Relaxed structures: YLuF6

In YLuF6, one Y atom in 4 was replaced by Sc, Zr or Hf. All runs used one cell of 32 atoms, in which the atoms and the lattice relaxed.

YLuF6 (P2/m), relaxed in PBEsol (VASP):
{"group": "P2/m", "cell": {"a": 4.267, "b": 3.861, "c": 6.688, "beta": 90.02}, "sites": [["F", "1a", 0, 0, 0], ["F", "1f", 0, 0.5, 0.5], ["F", "2m", 0.3884, 0, 0.6618], ["F", "2n", 0.3932, 0.5, 0.1719], ["Lu", "1h", 0.5, 0.5, 0.5], ["Y", "1d", 0.5, 0, 0]]}

Sc substituting for Y in YLuF6 (P2/m), 1 in 4, relaxed in PBEsol (VASP):
{"group": "C2/m", "cell": {"a": 8.46, "b": 15.32, "c": 7.871, "beta": 122.34}, "sites": [["F", "4e", 0.25, 0.25, 0], ["F", "4h", 0, 0.1275, 0.5], ["F", "4h", 0, 0.3755, 0.5], ["F", "4i", 0.2237, 0, 0.3321], ["F", "4i", 0.2296, 0.5, 0.3397], ["F", "4i", 0.2395, 0, 0.0012], ["F", "8j", 0.0289, 0.1201, 0.1663], ["F", "8j", 0.0323, 0.3754, 0.1726], ["F", "8j", 0.2213, 0.2481, 0.3361], ["Lu", "8j", 0.2484, 0.124, 0.4965], ["Sc", "2a", 0, 0, 0], ["Y", "2b", 0, 0.5, 0], ["Y", "4g", 0, 0.2478, 0]]}

Zr substituting for Y in YLuF6 (P2/m), 1 in 4, spin-polarized, relaxed in PBEsol (VASP):
{"group": "C2/m", "cell": {"a": 8.505, "b": 15.421, "c": 7.839, "beta": 122.01}, "sites": [["F", "4e", 0.25, 0.25, 0], ["F", "4h", 0, 0.125, 0.5], ["F", "4h", 0, 0.3783, 0.5], ["F", "4i", 0.1094, 0.5, 0.3264], ["F", "4i", 0.1218, 0, 0.3446], ["F", "4i", 0.2451, 0, 0.9858], ["F", "8j", 0.1123, 0.2514, 0.339], ["F", "8j", 0.1388, 0.1254, 0.1723], ["F", "8j", 0.1443, 0.3764, 0.1683], ["Lu", "8j", 0.249, 0.375, 0.4975], ["Y", "2a", 0, 0, 0], ["Y", "4g", 0, 0.2513, 0], ["Zr", "2b", 0, 0.5, 0]]}

Hf substituting for Y in YLuF6 (P2/m), 1 in 4, spin-polarized, relaxed in PBEsol (VASP) (doubtful):
{"group": "C2/m", "cell": {"a": 8.487, "b": 15.377, "c": 7.855, "beta": 122.23}, "sites": [["F", "4e", 0.25, 0.25, 0], ["F", "4h", 0, 0.1279, 0.5], ["F", "4h", 0, 0.377, 0.5], ["F", "4i", 0.1052, 0.5, 0.3258], ["F", "4i", 0.1181, 0, 0.3459], ["F", "4i", 0.2477, 0.5, 0.0048], ["F", "8j", 0.1142, 0.2527, 0.3371], ["F", "8j", 0.1386, 0.1256, 0.1737], ["F", "8j", 0.144, 0.3789, 0.1659], ["Hf", "2b", 0, 0.5, 0], ["Lu", "8j", 0.2487, 0.3755, 0.4972], ["Y", "2a", 0, 0, 0], ["Y", "4g", 0, 0.2517, 0]]}
